Relaxed structures: Au3InBi

In Au3InBi, every Bi atom was replaced by Sn or Sb. Each began in the structure of Au3InBi, and the atoms and the lattice relaxed within its symmetry.

Au3InSn (P2/m), held on the lattice of Au3InBi, relaxed in PBEsol (VASP):
{"group": "P2/m", "cell": {"a": 6.015, "b": 4.758, "c": 7.799, "beta": 91.8}, "sites": [["Au", "1a", 0, 0, 0], ["Au", "1f", 0, 0.5, 0.5], ["Au", "2m", 0.1976, 0, 0.654], ["Au", "2n", 0.1979, 0.5, 0.1597], ["In", "2n", 0.3098, 0.5, 0.8195], ["Sn", "2m", 0.3144, 0, 0.3152]]}
